Crystal record: MoMgZn2 (P4/mmm)

MoMgZn2 was derived from MoAgZn2 (P4/mmm) by replacing Ag by Mg.

Our DFT code relaxed the cell in r2SCAN, with our DFT code's soft PAW datasets, plane waves to 500 eV, Gaussian smearing of 0.1 eV. A copy was also relaxed with PBEsol (our DFT code).

Computing times, on virtual CPUs of a shared AMD EPYC server
Method | k-points | One run
r2SCAN (our DFT code) | 14×14×5 | 26 s on 1 CPU
r2SCAN (VASP) | 14×14×5 | not given
PBEsol (our DFT code) | 14×14×5 | 20 s on 1 CPU
r2SCAN+SOC (our DFT code) | 14×14×5 | 43 s on 1 CPU
mBEEF (VASP) | 14×14×5 | not given
HSE06 (our DFT code) | 11×11×4 | 41 s on 2 CPUs
HSE12s (our DFT code) | 11×11×4 | 42 s on 2 CPUs
RPA@r2SCAN (VASP) | n/a | not given
PBEsol+DMFT (w2dynamics) | 20×20×6 | not given
One run is the wall time to compute the 4-atom cell from scratch, at fixed geometry with those k-points, plus any analysis of its bands, orbitals and charges, which differs between methods. The RPA's time for a cell covers about twenty starts of its program, on the primitive cell and several k-meshes, which count as one run. DMFT's k-points and times are for primitive cells, which can have fewer atoms, and one run covers its bands and all the iterations of its loop.

The plasma energy is the unscreened one, from the bands' slopes on the Fermi surface, which was sampled on a fine grid of its own, and not on the k-mesh. It is not the plasmon's energy, which is shifted by transitions between bands. Among metals that have been measured, Drude fits to optical data mostly come within 10% of such values for simple and noble metals. They are up to about 40% lower for transition metals and their compounds, and lower still for strongly correlated ones. The mean over directions is a root mean square. The product ρλ of resistivity and mean free path follows from the Fermi surface alone, which was sampled on a fine grid of its own, and not on the k-mesh. It assumes one mean free path λ for all electrons, and gives neither ρ nor λ by itself. The smaller it is, the less resistivity a thin film's or wire's surfaces add. As a guide to real films it is rough: among metals that have been measured, fits to resistivity against thickness match it for some, and are larger for most, at times tenfold. The mean over directions is a harmonic one, and can be far from the value in any one direction: here the values in the basal plane and along c differ by a factor of up to 1.6.

The crystal is tetragonal, P4/mmm (No. 123), with a = 2.729 Å, c = 8.334 Å. Its sites are Zn 2h (1/2, 1/2, 0.241); Mo 1a (0, 0, 0); Mg 1b (0, 0, 1/2).

Property | Method and value
Formation energy (eV/atom) | r2SCAN gives 0.090, PBEsol gives 0.097
Volume per atom (Å³) | r2SCAN gives 15.51, PBEsol gives 15.27
Drude plasma energy (mean over directions), in eV | r2SCAN gives 5.81, PBEsol gives 5.88
Resistivity times mean free path, ρλ (mean over directions), in 10⁻¹⁶ Ω m² | r2SCAN gives 10.04, PBEsol gives 9.61

It has no band gap in r2SCAN. It has none in HSE06 or HSE12s either. Dynamical mean-field theory (PBEsol+DMFT in w2dynamics; U = 3.2 eV and J = 0.53 eV on Mo d) describes the paramagnet at 600 K. Such results depend on U and J. The paramagnet is a Fermi liquid. It has a mass enhancement of 1.1 and no large unscreened d moment.

At 0 K, PBEsol finds an imaginary vibration in a supercell of 288 atoms, which may only come from too few k-points. In r2SCAN it is unstable against its elements. The RPA's numerical error is about 5 meV per atom in a crystal with a clear gap and 15 in one without, or at times three times that, so it doesn't resolve smaller differences. In RPA@r2SCAN (VASP), at the r2SCAN geometry, this crystal's formation energy from the elements is 0.098 eV/atom.